Relaxed structures: LaYInGa

One point defect at a time was put into LaYInGa: Y vacancy; La-on-Y antisite; In-on-La antisite. The perfect cell has 32 atoms. Its lattice was held, and the atoms relaxed.

LaYInGa (P4mm), relaxed in PBEsol:
{"group": "P4mm", "cell": {"a": 3.679, "c": 7.552}, "sites": [["Ga", "1b", 0.5, 0.5, 0.7438], ["In", "1b", 0.5, 0.5, 0.2843], ["La", "1a", 0, 0, 0.0005], ["Y", "1a", 0, 0, 0.5287]]}

A neutral Y vacancy in LaYInGa (P4mm), 32-atom cell, relaxed in r2SCAN:
{"group": "I4mm", "cell": {"a": 10.583, "c": 15.241}, "sites": [["Ga", "8d", 0, 0.2654, 0.6251], ["Ga", "8d", 0, 0.2713, 0.1355], ["In", "8d", 0, 0.2164, 0.3414], ["In", "8d", 0, 0.2237, 0.8632], ["La", "2a", 0, 0, 0.052], ["La", "2a", 0, 0, 0.5071], ["La", "4b", 0, 0.5, 0.4924], ["La", "8c", 0.2463, 0.2463, 0.4934], ["Y", "2a", 0, 0, 0.7216], ["Y", "4b", 0, 0.5, 0.2575], ["Y", "8c", 0.2466, 0.2466, 0.7303]]}

A neutral Y vacancy in LaYInGa (P4mm), 32-atom cell, relaxed in PBEsol:
{"group": "I4mm", "cell": {"a": 10.404, "c": 15.104}, "sites": [["Ga", "8d", 0, 0.2674, 0.6258], ["Ga", "8d", 0, 0.2722, 0.1338], ["In", "8d", 0, 0.2162, 0.3429], ["In", "8d", 0, 0.2231, 0.8631], ["La", "2a", 0, 0, 0.048], ["La", "2a", 0, 0, 0.5075], ["La", "4b", 0, 0.5, 0.491], ["La", "8c", 0.2457, 0.2457, 0.4941], ["Y", "2a", 0, 0, 0.7197], ["Y", "4b", 0, 0.5, 0.2583], ["Y", "8c", 0.2472, 0.2472, 0.7308]]}

A neutral La-on-Y antisite in LaYInGa (P4mm), 32-atom cell, relaxed in r2SCAN:
{"group": "I4mm", "cell": {"a": 10.583, "c": 15.241}, "sites": [["Ga", "8d", 0, 0.2506, 0.6286], ["Ga", "8d", 0, 0.2566, 0.1263], ["In", "8d", 0, 0.2503, 0.8575], ["In", "8d", 0, 0.2543, 0.3596], ["La", "2a", 0, 0, 0.2338], ["La", "2a", 0, 0, 0.5002], ["La", "2a", 0, 0, 0.9989], ["La", "4b", 0, 0.5, 0.4993], ["La", "8c", 0.2494, 0.2494, 0], ["Y", "2a", 0, 0, 0.7355], ["Y", "4b", 0, 0.5, 0.2362], ["Y", "8c", 0.2494, 0.2494, 0.7358]]}

A neutral La-on-Y antisite in LaYInGa (P4mm), 32-atom cell, relaxed in PBEsol:
{"group": "I4mm", "cell": {"a": 10.404, "c": 15.104}, "sites": [["Ga", "8d", 0, 0.2523, 0.6278], ["Ga", "8d", 0, 0.2584, 0.1262], ["In", "8d", 0, 0.2483, 0.8581], ["In", "8d", 0, 0.2519, 0.36], ["La", "2a", 0, 0, 0.0008], ["La", "2a", 0, 0, 0.2314], ["La", "2a", 0, 0, 0.5009], ["La", "4b", 0, 0.5, 0.4983], ["La", "8c", 0.2491, 0.2491, 0.0002], ["Y", "2a", 0, 0, 0.7337], ["Y", "4b", 0, 0.5, 0.2379], ["Y", "8c", 0.2494, 0.2494, 0.7357]]}

A neutral In-on-La antisite in LaYInGa (P4mm), 32-atom cell, relaxed in r2SCAN:
{"group": "I4mm", "cell": {"a": 10.583, "c": 15.241}, "sites": [["Ga", "8d", 0, 0.2596, 0.6304], ["Ga", "8d", 0, 0.2641, 0.1329], ["In", "2a", 0, 0, 0.9778], ["In", "8d", 0, 0.2269, 0.3583], ["In", "8d", 0, 0.2418, 0.8551], ["La", "2a", 0, 0, 0.5113], ["La", "4b", 0, 0.5, 0.4994], ["La", "8c", 0.2303, 0.2303, 0.0007], ["Y", "2a", 0, 0, 0.1958], ["Y", "2a", 0, 0, 0.7319], ["Y", "4b", 0, 0.5, 0.2524], ["Y", "8c", 0.2487, 0.2487, 0.2353]]}

A neutral In-on-La antisite in LaYInGa (P4mm), 32-atom cell, relaxed in PBEsol:
{"group": "I4mm", "cell": {"a": 10.404, "c": 15.104}, "sites": [["Ga", "8d", 0, 0.261, 0.6283], ["Ga", "8d", 0, 0.2631, 0.1313], ["In", "2a", 0, 0, 0.9869], ["In", "8d", 0, 0.229, 0.359], ["In", "8d", 0, 0.2378, 0.8565], ["La", "2a", 0, 0, 0.5096], ["La", "4b", 0, 0.5, 0.4969], ["La", "8c", 0.2334, 0.2334, 0.0011], ["Y", "2a", 0, 0, 0.2016], ["Y", "2a", 0, 0, 0.7282], ["Y", "4b", 0, 0.5, 0.2517], ["Y", "8c", 0.2495, 0.2495, 0.2358]]}
